Mg3YTe4 (Cmmm)

This crystal was derived from Ca3YTe4 (Cmmm) by replacing Ca by Mg.

Structure relaxed by PBEsol in the program VASP. Relaxed separately: the hybrid HSE06 (VASP), the machine-learned potential PET-OMAD-S and rMS-RPBEl (VASP).

Computing times, on virtual CPUs of a shared AMD EPYC server
Method | k-points | One run
PBEsol (VASP) | 5×5×9 | 1.8 min on 1 CPU
rMS-RPBEl (VASP) | 5×5×9 | 2.7 min on 2 CPUs
HSE06 (VASP) | 4×4×8 | 7.9 min on 16 CPUs
PET-OMAD-S | n/a | under 1 s on 1 CPU
One run is the wall time to compute the 8-atom cell from scratch, at fixed geometry with those k-points, plus any analysis of its bands, orbitals and charges, which differs between methods. HSE06 (VASP) takes its exact exchange from every second k-point along each axis.

HSE06 tends to make a metal's bands too wide and its moments too large, so a GGA is often nearer to measurement. rMS-RPBEl is a regularised meta-GGA “made simple”, meant for molecules on metals. The density of states is a broadened average over interpolated bands, and can be 20% or more from the value at the Fermi level itself.

data_Mg3YTe4
_symmetry_space_group_name_H-M 'Cmmm'
_symmetry_Int_Tables_number 65
_cell_length_a 8.595
_cell_length_b 12.008
_cell_length_c 4.164
_cell_angle_alpha 90
_cell_angle_beta 90
_cell_angle_gamma 90
loop_
_atom_site_label
_atom_site_fract_x
_atom_site_fract_y
_atom_site_fract_z
Mg1 0 0 0
Mg2 0.25 0.25 0.5
Y1 0 0.5 0
Te1 0.2406 0 0.5
Te2 0 0.2453 0

At 0 K, PBEsol finds no imaginary vibration at the zone centre.

Property | PBEsol | HSE06 | PET-OMAD-S | rMS-RPBEl
Formation energy (eV/atom) | −0.932 | −1.075 | −0.979 | −0.948
Volume per atom (Å³) | 26.86 | 27.36 | 26.65 | 28.03
Bulk modulus (GPa) | 49 | n/a | 51 | n/a
Density of states at E_F (states/eV per atom) | 0.36 | 0.28 | n/a | 0.36
Shear modulus (GPa) | 22 | n/a | 32 | n/a
Debye temperature from elasticity (K) | 227 | n/a | 272 | n/a
Highest phonon at Γ (cm⁻¹) | 244 | n/a | 263 | n/a

It has no band gap in PBEsol, and the states at the Fermi level are mainly Y d. It has none in HSE06 either.